Relaxed structures: VRh5

The outermost plane of Rh on both faces of a (010) film of VRh5 was replaced by Ru, Pd or Ir. The film has 12 atoms in its cell. They relaxed, at the in-plane lattice that an earlier step gave it.

A (010) film of VRh5, about 11 Å thick, relaxed in PBEsol (VASP):
12
Lattice="3.7806 0 0 0 3.7643 0 0 0 22.3242" pbc="T T F"
Rh 0 0 6.591
Rh 1.89 1.882 6.585
V 0 1.882 8.259
Rh 1.89 0 8.373
Rh 0 0 10.179
Rh 1.89 1.882 10.209
Rh 1.89 0 12.116
Rh 0 1.882 12.145
Rh 1.89 1.882 13.951
V 0 0 14.065
Rh 1.89 0 15.739
Rh 0 1.882 15.733

A (010) film of VRh5, about 11 Å thick, relaxed in LDA (our DFT code):
12
Lattice="3.7806 0 0 0 3.7643 0 0 0 22.3242" pbc="T T F"
Rh 0 0 6.659
Rh 1.89 1.882 6.653
V 0 1.882 8.293
Rh 1.89 0 8.411
Rh 0 0 10.195
Rh 1.89 1.882 10.221
Rh 1.89 0 12.103
Rh 0 1.882 12.129
Rh 1.89 1.882 13.913
V 0 0 14.032
Rh 1.89 0 15.672
Rh 0 1.882 15.666

A (010) film of VRh5, about 11 Å thick, relaxed in r2SCAN (our DFT code):
12
Lattice="3.7806 0 0 0 3.7643 0 0 0 22.3242" pbc="T T F"
Rh 1.89 1.882 6.545
Rh 0 0 6.553
V 0 1.882 8.234
Rh 1.89 0 8.35
Rh 0 0 10.161
Rh 1.89 1.882 10.197
Rh 1.89 0 12.127
Rh 0 1.882 12.163
Rh 1.89 1.882 13.974
V 0 0 14.09
Rh 1.89 0 15.779
Rh 0 1.882 15.771

A (010) film of VRh5, about 11 Å thick, with Ru for the outermost Rh, relaxed in PBEsol (VASP):
12
Lattice="3.7806 0 0 0 3.7643 0 0 0 22.151" pbc="T T F"
Ru 0 0 6.469
Ru 1.89 1.882 6.475
V 0 1.882 8.139
Rh 1.89 0 8.27
Rh 0 0 10.108
Rh 1.89 1.882 10.137
Rh 1.89 0 12.014
Rh 0 1.882 12.043
Rh 1.89 1.882 13.881
V 0 0 14.011
Ru 1.89 0 15.676
Ru 0 1.882 15.682

A (010) film of VRh5, about 11 Å thick, with Ru for the outermost Rh, relaxed in LDA (our DFT code):
12
Lattice="3.7806 0 0 0 3.7643 0 0 0 22.151" pbc="T T F"
Ru 0 0 6.537
Ru 1.89 1.882 6.542
V 0 1.882 8.172
Rh 1.89 0 8.307
Rh 0 0 10.123
Rh 1.89 1.882 10.15
Rh 1.89 0 12.001
Rh 0 1.882 12.028
Rh 1.89 1.882 13.844
V 0 0 13.979
Ru 1.89 0 15.609
Ru 0 1.882 15.614

A (010) film of VRh5, about 11 Å thick, with Ru for the outermost Rh, relaxed in r2SCAN (our DFT code):
12
Lattice="3.7806 0 0 0 3.7643 0 0 0 22.151" pbc="T T F"
Ru 0 0 6.429
Ru 1.89 1.882 6.437
V 0 1.882 8.1
Rh 1.89 0 8.248
Rh 0 0 10.092
Rh 1.89 1.882 10.128
Rh 1.89 0 12.023
Rh 0 1.882 12.059
Rh 1.89 1.882 13.903
V 0 0 14.051
Ru 1.89 0 15.714
Ru 0 1.882 15.722

A (010) film of VRh5, about 11 Å thick, with Pd for the outermost Rh, relaxed in PBEsol (VASP):
12
Lattice="3.7806 0 0 0 3.7643 0 0 0 22.151" pbc="T T F"
Pd 0 0 6.427
Pd 1.89 1.882 6.42
Rh 1.89 0 8.256
V 0 1.882 8.333
Rh 0 0 10.047
Rh 1.89 1.882 10.107
Rh 1.89 0 12.044
Rh 0 1.882 12.104
V 0 0 13.818
Rh 1.89 1.882 13.895
Pd 1.89 0 15.731
Pd 0 1.882 15.724

A (010) film of VRh5, about 11 Å thick, with Pd for the outermost Rh, relaxed in LDA (our DFT code):
12
Lattice="3.7806 0 0 0 3.7643 0 0 0 22.151" pbc="T T F"
Pd 0 0 6.505
Pd 1.89 1.882 6.497
Rh 1.89 0 8.299
V 0 1.882 8.371
Rh 0 0 10.064
Rh 1.89 1.882 10.115
Rh 1.89 0 12.036
Rh 0 1.882 12.087
V 0 0 13.78
Rh 1.89 1.882 13.852
Pd 0 1.882 15.646
Pd 1.89 0 15.654

A (010) film of VRh5, about 11 Å thick, with Pd for the outermost Rh, relaxed in r2SCAN (our DFT code):
12
Lattice="3.7806 0 0 0 3.7643 0 0 0 22.151" pbc="T T F"
Pd 0 0 6.369
Pd 1.89 1.882 6.358
Rh 1.89 0 8.218
V 0 1.882 8.328
Rh 0 0 10.022
Rh 1.89 1.882 10.095
Rh 1.89 0 12.056
Rh 0 1.882 12.129
V 0 0 13.823
Rh 1.89 1.882 13.933
Pd 1.89 0 15.793
Pd 0 1.882 15.782

A (010) film of VRh5, about 11 Å thick, with Ir for the outermost Rh, relaxed in PBEsol (VASP):
12
Lattice="3.7806 0 0 0 3.7643 0 0 0 22.151" pbc="T T F"
Ir 0 0 6.466
Ir 1.89 1.882 6.466
V 0 1.882 8.128
Rh 1.89 0 8.28
Rh 0 0 10.105
Rh 1.89 1.882 10.126
Rh 1.89 0 12.025
Rh 0 1.882 12.046
Rh 1.89 1.882 13.871
V 0 0 14.023
Ir 1.89 0 15.685
Ir 0 1.882 15.685

A (010) film of VRh5, about 11 Å thick, with Ir for the outermost Rh, relaxed in LDA (our DFT code):
12
Lattice="3.7806 0 0 0 3.7643 0 0 0 22.151" pbc="T T F"
Ir 0 0 6.531
Ir 1.89 1.882 6.532
V 0 1.882 8.162
Rh 1.89 0 8.316
Rh 0 0 10.12
Rh 1.89 1.882 10.139
Rh 1.89 0 12.012
Rh 0 1.882 12.031
Rh 1.89 1.882 13.835
V 0 0 13.989
Ir 1.89 0 15.619
Ir 0 1.882 15.62

A (010) film of VRh5, about 11 Å thick, with Ir for the outermost Rh, relaxed in r2SCAN (our DFT code):
12
Lattice="3.7806 0 0 0 3.7643 0 0 0 22.151" pbc="T T F"
Ir 0 0 6.429
Ir 1.89 1.882 6.43
V 0 1.882 8.087
Rh 1.89 0 8.258
Rh 0 0 10.091
Rh 1.89 1.882 10.115
Rh 1.89 0 12.036
Rh 0 1.882 12.06
Rh 1.89 1.882 13.893
V 0 0 14.064
Ir 1.89 0 15.721
Ir 0 1.882 15.722
